Computed properties of Ni4Al (I4/m)

The starting structure is a calculated one from the Alexandria database (agm003194931).

Method
The geometry is from r2SCAN (VASP, 500 eV cutoff) under symmetry constraints. Single-point runs followed with the hybrid HSE06 (VASP) and RPA@r2SCAN (VASP). Values from the machine-learned potential PET-OMat-S follow a separate relaxation.

Computing times, on virtual CPUs of a shared Intel Xeon server
Method | k-points | One run
r2SCAN (VASP) | 12×12×12 | not given
r2SCAN (GPAW) | 12×12×12 | 7.1 min on 4 CPUs
MS-PBEl (VASP) | 12×12×12 | not given
LAK (VASP) | 12×12×12 | not given
HSE06 (VASP) | 10×10×10 | not given
RPA@r2SCAN (VASP) | n/a | not given
PET-OMat-S | n/a | under 1 s on 1 CPU
PBEsol+DMFT (w2dynamics) | 14×14×14 | not given
One run is the wall time to compute the 5-atom cell from scratch, at fixed geometry with those k-points, plus any analysis of its bands, orbitals and charges, which differs between methods. HSE06 (VASP) takes its exact exchange from every second k-point along each axis. The RPA's time for a cell covers about twenty starts of its program, on the primitive cell and several k-meshes, which count as one run. DMFT's k-points and times are for primitive cells, which can have fewer atoms, and one run covers its bands and all the iterations of its loop.

The properties listed below are for a state with no moment on Ni. The RPA's numerical error is about 5 meV per atom in a crystal with a clear gap and 15 in one without, or at times three times that, so it doesn't resolve smaller differences. Its formation energies count from magnetic elements whose own energies can be 0.1 to 0.2 eV per atom off. HSE06 tends to make a metal's bands too wide and its moments too large, so a GGA is often nearer to measurement. The density of states is a broadened average over interpolated bands, and can be 20% or more from the value at the Fermi level itself.

Structure
The crystal is tetragonal (I4/m). Its primitive cell in extended XYZ format, in Å:
5
Lattice="-2.764 2.764 1.7792 2.764 -2.764 1.7792 2.764 2.764 -1.7792" pbc="T T T"
Al 0 0 0
Ni 2.225 1.09 0
Ni 0.539 1.674 1.779
Ni 1.09 3.303 0
Ni 1.674 -0.539 1.779

Stability
At 0 K, PET-OMat-S finds no imaginary vibration in a supercell of 40 atoms.

Properties
Property | Method and value
Formation energy (eV/atom) | r2SCAN gives −0.293, RPA@r2SCAN gives −0.264, PET-OMat-S gives −0.324
Volume per atom (Å³) | r2SCAN gives 10.87, PET-OMat-S gives 11.16
Bulk modulus (GPa) | PET-OMat-S gives 187
Density of states at E_F (states/eV per atom) | r2SCAN gives 1.34, HSE06 gives 0.49

It has no band gap in r2SCAN, and the states at the Fermi level are mainly Ni d. It has none in HSE06 either. The force field EAM disagrees on the bulk modulus, giving 129 GPa. Dynamical mean-field theory (PBEsol+DMFT in w2dynamics; U = 8.5 eV and J = 0.93 eV on Ni d) describes the paramagnet at 600 K. Such results depend on U and J. The paramagnet is a Fermi liquid. It has a mass enhancement of 1.7 and no large unscreened d moment.